LaRhAsF (P4/nmm)

The starting structure is a calculated one from the Alexandria database (agm005203212).

We optimised the atoms and lattice with plane-wave r2SCAN in our DFT code, keeping the symmetry. For comparison we relaxed it with the hybrid HSE06 (our DFT code), PBEsol (our DFT code) and the machine-learned potential PET-MAD-S 1.6.

Computing times, on virtual CPUs of a shared AMD EPYC server
Method | k-points | One run
r2SCAN (our DFT code) | 9×9×4 | 44 s on 1 CPU
r2SCAN (VASP) | 9×9×4 | not given
PBEsol (our DFT code) | 9×9×4 | 31 s on 1 CPU
r2SCAN+SOC (our DFT code) | 9×9×4 | 64 s on 2 CPUs
HSE06 (our DFT code) | 7×7×3 | 85 s on 2 CPUs
PET-MAD-S 1.6 | n/a | under 1 s on 1 CPU
PBEsol+DMFT (w2dynamics) | 8×8×4 | not given
One run is the wall time to compute the 8-atom cell from scratch, at fixed geometry with those k-points, plus any analysis of its bands, orbitals and charges, which differs between methods. DMFT's k-points and times are for primitive cells, which can have fewer atoms, and one run covers its bands and all the iterations of its loop.

HSE06 tends to make a metal's bands too wide and its moments too large, so a GGA is often nearer to measurement. The density of states is a broadened average over interpolated bands, and can be 20% or more from the value at the Fermi level itself.

The crystal is tetragonal (P4/nmm). Its primitive cell in fractional coordinates:
a, b, c = 4.034, 4.034, 8.739 Å; α, β, γ = 90°, 90°, 90°
F 0 0 0.5
F 0.5 0.5 0.5
As 0.5 0 0.8347
As 0 0.5 0.1653
Rh 0 0 0
Rh 0.5 0.5 0
La 0.5 0 0.3141
La 0 0.5 0.6859

Property | r2SCAN | HSE06 | PBEsol | PET-MAD-S 1.6
Formation energy (eV/atom) | −2.241 | −2.250 | −2.064 | −2.245
Volume per atom (Å³) | 17.77 | 17.57 | 17.28 | 17.67
Bulk modulus (GPa) | n/a | n/a | 123 | 101
Density of states at E_F (states/eV per atom) | 0.43 | 0.21 | 0.43 | n/a
Shear modulus (GPa) | n/a | n/a | 66 | 42
Debye temperature from elasticity (K) | n/a | n/a | 366 | 297
Highest phonon at Γ (cm⁻¹) | n/a | n/a | 266 | 250

It has no band gap in r2SCAN. It has none in HSE06 either. Dynamical mean-field theory (PBEsol+DMFT in w2dynamics; U = 4.5 eV and J = 0.67 eV on Rh d; a static U of 2 eV on As p and 12 eV on F p; no 4f states) describes the paramagnet at 600 K. Such results depend on U and J, and some true Mott insulators stay metals. The paramagnet is a Fermi liquid. It has a mass enhancement of 1.1 and no large unscreened d moment.

At 0 K, PBEsol finds no imaginary vibration at the zone centre.